NiZnInAs (P3m1)

This crystal was modelled from NiZnInSb (P3m1; itself made from SnCu by substitution) by replacing Sb by As.

How was it computed?
We optimised the atoms and lattice with plane-wave PBE in VASP, keeping the symmetry. For comparison we relaxed it with the machine-learned potential SevenNet-0.

Computing times, on virtual CPUs of a shared server
Method | k-points | One run
PBE (VASP) | 10×10×7 | 54 s on 1 CPU
r2SCAN (VASP) | 10×10×7 | 5.3 min on 2 CPUs
SevenNet-0 | n/a | under 1 s on 1 CPU
One run is the wall time to compute the 4-atom cell from scratch, at fixed geometry with those k-points, plus any analysis of its bands, orbitals and charges, which differs between methods.

The density of states is a broadened average over interpolated bands, and can be 20% or more from the value at the Fermi level itself. The properties listed below are for a state with no moment on Ni. The Fermi velocity is from interpolated bands, which at times puts it 10 to 20% too low.

Where are the atoms?
The crystal is trigonal (P3m1). Its primitive cell in POSCAR format:
NiZnInAs
1.0
-2.0278 -3.5122 0
4.0555 0 0
0 0 5.0924
Ni Zn In As
1 1 1 1
Direct
0 0 0.9825
0 0 0.5052
0.3333 0.6667 0.2063
0.6667 0.3333 0.806

What does the calculation predict?
Property | Method and value
Formation energy (eV/atom) | PBE gives −0.116, SevenNet-0 gives −0.166
Volume per atom (Å³) | PBE gives 18.13, SevenNet-0 gives 17.91
Bulk modulus (GPa) | SevenNet-0 gives 82
Density of states at E_F (states/eV per atom) | PBE gives 0.44
Highest phonon at Γ (cm⁻¹) | PBE gives 227, SevenNet-0 gives 257
Mean Fermi velocity (10⁵ m/s) | PBE gives 6.6

It has no band gap in PBE.

What is known of its stability?
At 0 K, PBE finds no imaginary vibration at the zone centre.